Relaxed structures: HfTi4N

In HfTi4N, one Ti atom in 24 (14-fold site) was replaced by V or Fe. All runs used one cell of 36 atoms, in which the atoms and the lattice relaxed.

HfTi4N (P-1), relaxed in PBEsol:
{"group": "P-1", "cell": {"a": 5.172, "b": 5.633, "c": 7.055, "alpha": 104.28, "beta": 111.45, "gamma": 90.02}, "sites": [["Hf", "2i", 0.0996, 0.2499, 0.9997], ["N", "1f", 0.5, 0, 0.5], ["N", "1g", 0, 0.5, 0.5], ["Ti", "2i", 0.1338, 0.1599, 0.4162], ["Ti", "2i", 0.2824, 0.6598, 0.4159], ["Ti", "2i", 0.3088, 0.5558, 0.7961], ["Ti", "2i", 0.4875, 0.0556, 0.7962]]}

V substituting for Ti (14-fold site) in HfTi4N (P-1), 1 in 24, relaxed in PBEsol:
36
Lattice="1.4947 -5.1559 -5.3961 -5.0646 2.5971 -5.4111 8.0513 2.5946 -5.4162" pbc="T T T"
Hf 4.137 -0.469 -14.857
N 0.456 -1.26 -13.513
Ti 6.221 -0.36 -12.678
Hf 3.364 0.548 -12.163
Ti 0.467 -0.381 -11.658
Ti 4.408 -2.097 -11.112
Ti 4.402 3.085 -11.118
N 6.265 -1.27 -10.82
Ti 1.564 2.145 -10.521
Ti 5.48 0.406 -9.957
V -1.028 -2.201 -9.925
Hf 2.619 -0.491 -9.46
Ti 6.319 -2.177 -8.964
Ti -0.247 0.39 -8.982
Ti 3.659 -3.026 -8.413
Ti -2.9 -0.472 -8.438
Ti 3.651 2.11 -8.416
N -1.042 -1.286 -8.141
N 5.524 1.31 -8.112
Ti 0.823 -2.107 -7.824
Ti 7.387 0.485 -7.814
Ti 0.826 3.074 -7.818
Ti 4.73 -0.371 -7.252
Ti -1.838 2.219 -7.251
Hf 1.856 0.524 -6.757
Ti -1.011 -0.365 -6.282
Ti 5.574 2.212 -6.271
Ti 2.903 -2.095 -5.703
N 4.768 -1.282 -5.408
N -1.797 1.319 -5.398
Ti 0.069 -3.026 -5.115
Ti 0.059 2.139 -5.113
Ti 3.979 0.397 -4.548
Hf 1.109 -0.497 -4.048
Ti -1.753 0.407 -3.553
Hf 0.413 0.531 -1.318

V substituting for Ti (14-fold site) in HfTi4N (P-1), 1 in 24, relaxed in r2SCAN:
36
Lattice="1.5008 -5.2023 -5.4454 -5.12 2.617 -5.467 8.1263 2.621 -5.4568" pbc="T T T"
Hf 4.164 -0.47 -14.989
N 0.445 -1.275 -13.637
Ti 6.269 -0.351 -12.783
Hf 3.382 0.55 -12.273
Ti 0.46 -0.373 -11.776
Ti 4.448 -2.124 -11.216
Ti 4.446 3.104 -11.222
N 6.315 -1.281 -10.915
Ti 1.556 2.175 -10.61
V -1.051 -2.231 -10.013
Ti 5.52 0.399 -10.035
Hf 2.635 -0.493 -9.544
Ti 6.371 -2.207 -9.05
Ti -0.257 0.382 -9.074
Ti 3.692 -3.046 -8.491
Ti -2.932 -0.473 -8.52
Ti 3.685 2.135 -8.494
N -1.063 -1.297 -8.219
N 5.569 1.322 -8.182
Ti 0.812 -2.133 -7.891
Ti 7.443 0.483 -7.875
Ti 0.82 3.093 -7.885
Ti 4.767 -0.362 -7.305
Ti -1.864 2.249 -7.31
Hf 1.865 0.527 -6.817
Ti -1.024 -0.362 -6.347
Ti 5.625 2.243 -6.334
Ti 2.935 -2.121 -5.761
N 4.808 -1.293 -5.452
N -1.82 1.328 -5.451
Ti 0.051 -3.044 -5.157
Ti 0.042 2.165 -5.152
Ti 4.012 0.391 -4.576
Hf 1.118 -0.5 -4.083
Ti -1.778 0.398 -3.597
Hf 0.409 0.534 -1.331

Fe substituting for Ti (14-fold site) in HfTi4N (P-1), 1 in 24, spin-polarized, relaxed in PBEsol:
36
Lattice="1.5119 -5.1385 -5.349 -5.0681 2.6239 -5.3825 8.0486 2.5867 -5.3965" pbc="T T T"
Hf 4.135 -0.453 -14.754
Ti 6.215 -0.348 -12.62
Hf 3.389 0.589 -12.1
Ti 0.434 -0.382 -11.575
Ti 4.426 -2.078 -11.044
Ti 4.402 3.103 -11.02
N 6.279 -1.256 -10.757
Ti 1.567 2.148 -10.469
Fe -0.968 -2.175 -9.85
Ti 5.503 0.422 -9.897
Hf 2.642 -0.467 -9.412
Ti 6.34 -2.157 -8.894
Ti -0.233 0.391 -8.938
Ti 3.659 -3.009 -8.371
Ti -2.876 -0.466 -8.431
Ti 3.658 2.104 -8.379
N -1.041 -1.297 -8.123
N 5.543 1.321 -8.065
N 5.525 -3.84 -8.044
Ti 0.837 -2.064 -7.781
Ti 7.414 0.513 -7.751
Ti 0.802 3.096 -7.749
Ti 4.74 -0.364 -7.209
Ti -1.866 2.234 -7.217
Hf 1.859 0.539 -6.718
Ti -1.023 -0.33 -6.26
Ti 5.583 2.208 -6.231
Ti 2.876 -2.039 -5.679
N 4.766 -1.296 -5.374
N -1.799 1.375 -5.352
Ti 0.079 -3.01 -5.085
Ti 0.063 2.166 -5.107
Ti 3.983 0.393 -4.52
Hf 1.08 -0.467 -4.027
Ti -1.754 0.435 -3.519
Hf 0.45 0.568 -1.274

Fe substituting for Ti (14-fold site) in HfTi4N (P-1), 1 in 24, spin-polarized, relaxed in r2SCAN (doubtful):
36
Lattice="1.4979 -5.194 -5.4378 -5.1189 2.6088 -5.4578 8.1323 2.6235 -5.4497" pbc="T T T"
Hf 4.176 -0.48 -14.968
Ti 6.269 -0.343 -12.761
Hf 3.388 0.559 -12.274
Ti 0.481 -0.378 -11.773
Ti 4.454 -2.119 -11.207
Ti 4.462 3.076 -11.191
N 6.321 -1.278 -10.899
N -0.316 1.297 -10.902
Ti 1.555 2.166 -10.588
Fe -1.049 -2.23 -9.986
Ti 5.53 0.405 -10.015
Hf 2.655 -0.479 -9.537
Ti -0.251 0.371 -9.059
Ti 6.376 -2.204 -9.042
Ti 3.688 -3.033 -8.49
Ti -2.922 -0.473 -8.513
Ti 3.687 2.133 -8.479
N -1.068 -1.32 -8.218
N 5.576 1.322 -8.171
Ti 0.821 -2.097 -7.882
Ti 0.808 3.08 -7.856
Ti 7.461 0.509 -7.85
Ti 4.778 -0.364 -7.291
Ti -1.882 2.252 -7.282
Hf 1.866 0.526 -6.807
Ti -1.019 -0.358 -6.335
Ti 5.629 2.234 -6.323
Ti 2.924 -2.123 -5.763
N -1.815 1.35 -5.422
Ti 0.048 -3.04 -5.15
Ti 0.046 2.182 -5.146
Ti 4.01 0.377 -4.563
Hf 1.117 -0.49 -4.082
Ti -1.791 0.395 -3.592
N 4.059 1.311 -2.728
Hf 0.384 0.553 -1.349
